Relaxed structures: In7AlAs5Sb3

In In7AlAs5Sb3, one As atom in 10 (site 1 of 5) was replaced by Si, Sn or Te. All runs used one cell of 32 atoms, in which the atoms and the lattice relaxed.

In7AlAs5Sb3 (Pm), relaxed in r2SCAN+rVV10:
{"group": "Pm", "cell": {"a": 7.596, "b": 4.387, "c": 14.496, "beta": 99.95}, "sites": [["Al", "1a", 0.2963, 0, 0.4297], ["As", "1a", 0.0136, 0, 0.4925], ["As", "1a", 0.2467, 0, 0.2575], ["As", "1b", 0.0057, 0.5, 0.0063], ["As", "1b", 0.2422, 0.5, 0.7468], ["As", "1b", 0.7546, 0.5, 0.2516], ["In", "1a", 0.0742, 0, 0.6777], ["In", "1a", 0.5625, 0, 0.201], ["In", "1a", 0.8284, 0, 0.9461], ["In", "1b", 0.0676, 0.5, 0.1915], ["In", "1b", 0.2977, 0.5, 0.9319], ["In", "1b", 0.5474, 0.5, 0.6868], ["In", "1b", 0.8252, 0.5, 0.4359], ["Sb", "1a", 0.4981, 0, 0.0045], ["Sb", "1a", 0.7565, 0, 0.7502], ["Sb", "1b", 0.4832, 0.5, 0.4899]]}

In7AlAs5Sb3 (Pm), relaxed in HSE12s:
{"group": "Pm", "cell": {"a": 7.61, "b": 4.399, "c": 14.54, "beta": 99.93}, "sites": [["Al", "1b", 0.2962, 0.5, 0.4297], ["As", "1a", 0.0053, 0, 0.006], ["As", "1a", 0.243, 0, 0.7471], ["As", "1a", 0.7545, 0, 0.2518], ["As", "1b", 0.0134, 0.5, 0.4931], ["As", "1b", 0.2468, 0.5, 0.2573], ["In", "1a", 0.0673, 0, 0.1912], ["In", "1a", 0.2984, 0, 0.9324], ["In", "1a", 0.5481, 0, 0.6866], ["In", "1a", 0.8251, 0, 0.436], ["In", "1b", 0.0744, 0.5, 0.6785], ["In", "1b", 0.5627, 0.5, 0.2005], ["In", "1b", 0.8281, 0.5, 0.9456], ["Sb", "1a", 0.4829, 0, 0.49], ["Sb", "1b", 0.4981, 0.5, 0.0043], ["Sb", "1b", 0.7558, 0.5, 0.7499]]}

In7AlAs5Sb3 (Pm), relaxed in HSE06:
{"group": "Pm", "cell": {"a": 7.617, "b": 4.405, "c": 14.555, "beta": 99.94}, "sites": [["Al", "1b", 0.2964, 0.5, 0.4298], ["As", "1a", 0.0052, 0, 0.006], ["As", "1a", 0.2429, 0, 0.7471], ["As", "1a", 0.7544, 0, 0.2518], ["As", "1b", 0.0133, 0.5, 0.493], ["As", "1b", 0.2467, 0.5, 0.2574], ["In", "1a", 0.0673, 0, 0.1913], ["In", "1a", 0.2985, 0, 0.9324], ["In", "1a", 0.5482, 0, 0.6867], ["In", "1a", 0.825, 0, 0.436], ["In", "1b", 0.0745, 0.5, 0.6784], ["In", "1b", 0.5626, 0.5, 0.2004], ["In", "1b", 0.8281, 0.5, 0.9456], ["Sb", "1a", 0.4828, 0, 0.4901], ["Sb", "1b", 0.4981, 0.5, 0.0042], ["Sb", "1b", 0.7558, 0.5, 0.7499]]}

Si substituting for As (site 1 of 5) in In7AlAs5Sb3 (Pm), 1 in 10, relaxed in r2SCAN:
32
Lattice="0 -8.7694 0 7.6188 4.3847 0.0152 -2.511 4.3847 14.3876" pbc="T T T"
In 1.126 -6.631 0.759
In 1.126 -2.138 0.759
In 5.274 -4.385 1.011
In 5.182 0 0.966
Sb 1.234 -6.566 3.573
Sb 1.234 -2.203 3.573
As 5.136 0 3.632
As 5.13 4.385 3.656
In 2.666 -4.385 4.546
In 2.662 0 4.522
In 6.255 -2.19 4.655
In 6.255 2.19 4.655
As 6.241 -2.191 7.311
Sb 2.656 0 7.341
As 6.241 2.191 7.311
Sb 2.653 4.385 7.351
In -0.085 -4.385 8.138
In -0.085 0 8.134
Al 3.933 -2.194 8.22
Al 3.933 2.194 8.22
As 3.875 -2.185 10.678
As 3.875 2.185 10.678
As -0.026 -4.385 10.771
As -0.011 0 10.774
In 1.331 -2.202 11.508
In 1.331 2.202 11.508
In 5.062 4.385 11.643
In 5.059 0 11.709
Sb 1.311 -2.159 14.339
Si 5.084 0 14.288
Sb 1.311 2.159 14.339
As 5.098 4.385 14.31

Si substituting for As (site 1 of 5) in In7AlAs5Sb3 (Pm), 1 in 10, relaxed in PBEsol:
32
Lattice="0 -8.7302 0 7.5897 4.3651 0.0158 -2.5001 4.3651 14.3312" pbc="T T T"
In 1.123 -6.601 0.759
In 1.123 -2.129 0.759
In 5.258 -4.365 1.007
In 5.16 0 0.96
Sb 1.228 -6.536 3.557
Sb 1.228 -2.194 3.557
As 5.116 0 3.614
As 5.113 4.365 3.639
In 2.658 -4.365 4.53
In 2.652 0 4.506
In 6.23 -2.179 4.637
In 6.23 2.179 4.637
As 6.224 -2.181 7.281
Sb 2.64 0 7.311
As 6.224 2.181 7.281
Sb 2.638 4.365 7.322
In -0.085 -4.365 8.108
In -0.086 0 8.106
Al 3.918 -2.184 8.186
Al 3.918 2.184 8.186
As 3.862 -2.175 10.643
As 3.862 2.175 10.643
As -0.027 -4.365 10.732
As -0.011 0 10.737
In 1.327 -2.192 11.462
In 1.327 2.192 11.462
In 5.044 4.365 11.6
In 5.041 0 11.661
Si 5.069 0 14.229
Sb 1.306 -2.145 14.281
Sb 1.306 2.145 14.281
As 5.081 4.365 14.256

Si substituting for As (site 1 of 5) in In7AlAs5Sb3 (Pm), 1 in 10, relaxed in r2SCAN+rVV10:
32
Lattice="0 -8.7293 0 7.5837 4.3647 0.0149 -2.4999 4.3647 14.3266" pbc="T T T"
In 1.121 -6.6 0.755
In 1.121 -2.13 0.755
In 5.253 -4.365 1.012
In 5.157 0 0.963
Sb 1.228 -6.536 3.555
Sb 1.228 -2.194 3.555
As 5.115 0 3.616
As 5.11 4.365 3.643
In 2.654 -4.365 4.525
In 2.65 0 4.5
In 6.227 -2.179 4.638
In 6.227 2.179 4.638
As 6.213 -2.181 7.281
Sb 2.64 0 7.307
As 6.213 2.181 7.281
Sb 2.638 4.365 7.318
In -0.085 -4.365 8.104
In -0.085 0 8.1
Al 3.912 -2.184 8.184
Al 3.912 2.184 8.184
As 3.857 -2.176 10.634
As 3.857 2.176 10.634
As -0.028 -4.365 10.727
As -0.013 0 10.731
In 1.325 -2.191 11.459
In 1.325 2.191 11.459
In 5.037 4.365 11.596
In 5.033 0 11.657
Si 5.062 0 14.224
As 5.074 4.365 14.249
Sb 1.306 -2.146 14.278
Sb 1.306 2.146 14.278

Si substituting for As (site 1 of 5) in In7AlAs5Sb3 (Pm), 1 in 10, relaxed in HSE06:
32
Lattice="0 -8.7655 0 7.5975 4.3828 0.0125 -2.5092 4.3828 14.4156" pbc="T T T"
In 1.121 -6.623 0.777
In 1.121 -2.142 0.777
In 5.255 -4.383 1.021
In 5.165 0 0.973
Sb 1.229 -6.564 3.583
Sb 1.229 -2.202 3.583
As 5.116 0 3.637
As 5.113 4.383 3.661
In 2.647 0 4.536
In 2.651 -4.383 4.557
In 6.234 -2.188 4.664
In 6.234 2.188 4.664
As 6.225 -2.19 7.319
As 6.225 2.19 7.319
Sb 2.647 0 7.351
Sb 2.646 4.383 7.358
In -0.086 0 8.148
In -0.084 -4.383 8.151
Al 3.916 -2.194 8.234
Al 3.916 2.194 8.234
As 3.862 -2.185 10.698
As 3.862 2.185 10.698
As -0.025 -4.383 10.784
As -0.013 0 10.79
In 1.322 -2.2 11.526
In 1.322 2.2 11.526
In 5.045 0 11.721
In 5.045 4.383 11.661
Si 5.07 0 14.302
As 5.079 4.383 14.332
Sb 1.304 -2.16 14.358
Sb 1.304 2.16 14.358

Sn substituting for As (site 1 of 5) in In7AlAs5Sb3 (Pm), 1 in 10, spin-polarized, relaxed in r2SCAN:
32
Lattice="0 -8.8664 0 7.5985 4.4332 -0.0067 -2.5455 4.4332 14.5274" pbc="T T T"
In 1.167 -6.561 0.843
In 1.167 -2.305 0.843
In 5.146 0 0.985
In 5.106 -4.433 1.14
Sb 1.231 -6.627 3.648
Sb 1.231 -2.24 3.648
As 5.111 0 3.66
As 5.087 4.433 3.76
In 2.617 -4.433 4.639
In 2.633 0 4.552
In 6.22 -2.2 4.692
In 6.22 2.2 4.692
As 6.21 -2.212 7.359
Sb 2.637 0 7.388
As 6.21 2.212 7.359
Sb 2.633 4.433 7.423
In -0.1 -4.433 8.196
In -0.107 0 8.193
Al 3.893 -2.223 8.259
Al 3.893 2.223 8.259
As 3.835 -2.231 10.72
As 3.835 2.231 10.72
As -0.016 -4.433 10.832
As -0.03 0 10.851
In 1.298 -2.215 11.588
In 5.023 0 11.62
In 1.298 2.215 11.588
In 5.029 4.433 11.709
Sb 1.288 -2.192 14.45
Sn 5.034 0 14.373
Sb 1.288 2.192 14.45
As 5.01 4.433 14.401

Sn substituting for As (site 1 of 5) in In7AlAs5Sb3 (Pm), 1 in 10, spin-polarized, relaxed in PBEsol:
32
Lattice="0 -8.8318 0 7.5607 4.4159 -0.0086 -2.5365 4.4159 14.4626" pbc="T T T"
In 1.162 -6.538 0.837
In 1.162 -2.293 0.837
In 5.12 0 0.978
In 5.08 -4.416 1.136
Sb 1.225 -6.601 3.627
Sb 1.225 -2.231 3.627
As 5.087 0 3.64
As 5.062 4.416 3.745
In 2.619 0 4.529
In 2.6 -4.416 4.618
In 6.19 -2.191 4.668
In 6.19 2.191 4.668
As 6.185 -2.203 7.323
As 6.185 2.203 7.323
Sb 2.618 0 7.351
Sb 2.613 4.416 7.389
In -0.103 -4.416 8.162
Al 3.87 -2.214 8.217
In -0.109 0 8.157
Al 3.87 2.214 8.217
As 3.813 -2.223 10.675
As 3.813 2.223 10.675
As -0.02 -4.416 10.789
As -0.032 0 10.805
In 1.289 -2.206 11.537
In 1.289 2.206 11.537
In 4.991 0 11.565
In 4.999 4.416 11.658
Sn 5.003 0 14.307
As 4.984 4.416 14.336
Sb 1.279 -2.182 14.383
Sb 1.279 2.182 14.383

Sn substituting for As (site 1 of 5) in In7AlAs5Sb3 (Pm), 1 in 10, spin-polarized, relaxed in r2SCAN+rVV10:
32
Lattice="0 -8.8261 0 7.5592 4.413 -0.008 -2.5349 4.413 14.4654" pbc="T T T"
In 1.161 -6.531 0.836
In 1.161 -2.295 0.836
In 5.118 0 0.982
In 5.082 -4.413 1.142
Sb 1.223 -6.597 3.627
Sb 1.223 -2.229 3.627
As 5.088 0 3.642
As 5.062 4.413 3.749
In 2.62 0 4.528
In 2.601 -4.413 4.618
In 6.189 -2.189 4.673
In 6.189 2.189 4.673
As 6.179 -2.202 7.328
As 6.179 2.202 7.328
Sb 2.619 0 7.352
Sb 2.615 4.413 7.391
In -0.102 -4.413 8.163
Al 3.87 -2.212 8.221
In -0.108 0 8.158
Al 3.87 2.212 8.221
As 3.814 -2.222 10.674
As 3.814 2.222 10.674
As -0.018 -4.413 10.79
As -0.033 0 10.806
In 1.29 -2.204 11.538
In 1.29 2.204 11.538
In 4.992 0 11.568
In 4.999 4.413 11.66
Sn 5.004 0 14.309
As 4.98 4.413 14.336
Sb 1.281 -2.18 14.386
Sb 1.281 2.18 14.386

Te substituting for As (site 1 of 5) in In7AlAs5Sb3 (Pm), 1 in 10, relaxed in r2SCAN (doubtful):
32
Lattice="0 -8.9209 0 7.6771 4.4604 0.0064 -2.5469 4.4604 14.4331" pbc="T T T"
In 1.271 -6.514 0.866
In 1.271 -2.407 0.866
In 5.207 0 1.042
In 5.011 -4.46 1.088
Sb 1.232 -6.688 3.667
Sb 1.232 -2.233 3.667
As 5.166 0 3.686
As 5.162 4.46 3.717
In 2.678 0 4.546
In 2.666 -4.46 4.576
In 6.264 -2.219 4.678
In 6.264 2.219 4.678
As 6.285 -2.23 7.34
As 6.285 2.23 7.34
Sb 2.678 0 7.379
Sb 2.679 4.46 7.389
In -0.094 -4.46 8.113
In -0.101 0 8.113
Al 3.956 -2.233 8.215
Al 3.956 2.233 8.215
As 3.882 -2.257 10.695
As 3.882 2.256 10.695
As 0.029 -4.46 10.776
As -0.015 0 10.774
In 5.121 0 11.406
In 1.311 -2.207 11.491
In 1.311 2.207 11.491
In 5.128 4.46 11.636
Te 5.103 0 14.337
Sb 1.343 2.26 14.341
As 5.061 4.46 14.324
Sb 1.343 6.661 14.341

Te substituting for As (site 1 of 5) in In7AlAs5Sb3 (Pm), 1 in 10, relaxed in PBEsol:
32
Lattice="0 -8.8688 0 7.6433 4.4344 0.0023 -2.5434 4.4344 14.3832" pbc="T T T"
In 1.268 -6.477 0.865
In 1.268 -2.391 0.865
In 5.184 0 1.038
In 4.991 -4.434 1.079
Sb 1.222 -6.651 3.652
Sb 1.222 -2.218 3.652
As 5.142 0 3.669
As 5.138 4.434 3.7
In 2.665 0 4.531
In 2.651 -4.434 4.556
In 6.236 -2.206 4.662
In 6.236 2.206 4.662
As 6.258 -2.216 7.31
As 6.258 2.216 7.31
Sb 2.654 0 7.351
Sb 2.655 4.434 7.359
In -0.098 -4.434 8.09
In -0.105 0 8.086
Al 3.932 -2.22 8.18
Al 3.932 2.22 8.18
As 0.025 -4.434 10.741
As 3.859 -2.245 10.658
As -0.022 0 10.735
As 3.859 2.245 10.658
In 1.303 -2.193 11.448
In 5.093 0 11.369
In 1.303 2.193 11.448
In 5.1 4.434 11.593
Te 5.072 0 14.281
Sb 1.329 2.249 14.282
As 5.027 4.434 14.267
Sb 1.329 6.62 14.282

Te substituting for As (site 1 of 5) in In7AlAs5Sb3 (Pm), 1 in 10, relaxed in r2SCAN+rVV10:
32
Lattice="0 -8.8883 0 7.6391 4.4441 0.0067 -2.5337 4.4441 14.3518" pbc="T T T"
In 1.263 -6.491 0.855
In 1.263 -2.397 0.855
In 5.179 0 1.04
In 4.985 -4.444 1.083
Sb 1.226 -6.663 3.645
Sb 1.226 -2.225 3.645
As 5.145 0 3.669
As 5.141 4.444 3.699
In 2.653 -4.444 4.546
In 2.664 0 4.516
In 6.233 -2.211 4.652
In 6.233 2.211 4.652
As 6.257 -2.221 7.301
Sb 2.665 0 7.337
As 6.257 2.221 7.301
Sb 2.666 4.444 7.347
In -0.092 -4.444 8.064
In -0.099 0 8.062
Al 3.936 -2.225 8.169
Al 3.936 2.225 8.169
As 3.864 -2.248 10.64
As 3.864 2.248 10.64
As 0.029 -4.444 10.717
As -0.016 0 10.715
In 5.095 0 11.347
In 1.304 -2.199 11.424
In 1.304 2.199 11.424
In 5.1 4.444 11.572
As 5.034 4.444 14.243
Te 5.078 0 14.258
Sb 1.34 2.252 14.258
Sb 1.34 6.636 14.258

Te substituting for As (site 1 of 5) in In7AlAs5Sb3 (Pm), 1 in 10, relaxed in HSE06:
32
Lattice="0 -8.9039 0 7.6734 4.4519 0.0054 -2.5476 4.4519 14.46" pbc="T T T"
In 1.269 -6.507 0.872
In 1.269 -2.397 0.872
In 5.204 0 1.039
In 5.013 -4.452 1.087
Sb 1.234 -6.676 3.671
Sb 1.234 -2.228 3.671
As 5.163 0 3.688
As 5.155 4.452 3.72
In 2.663 -4.452 4.584
In 2.677 0 4.555
In 6.265 -2.216 4.683
In 6.265 2.216 4.683
As 6.283 -2.225 7.347
As 6.283 2.225 7.347
Sb 2.672 0 7.386
Sb 2.672 4.452 7.394
In -0.093 -4.452 8.14
In -0.099 0 8.141
Al 3.95 -2.229 8.231
Al 3.95 2.229 8.231
As 3.877 -2.252 10.714
As 3.877 2.252 10.714
As 0.024 -4.452 10.797
As -0.016 0 10.799
In 5.115 0 11.422
In 1.311 -2.206 11.516
In 1.311 2.206 11.516
In 5.123 4.452 11.655
Te 5.096 0 14.36
Sb 1.337 2.254 14.368
As 5.059 4.452 14.351
Sb 1.337 6.65 14.368
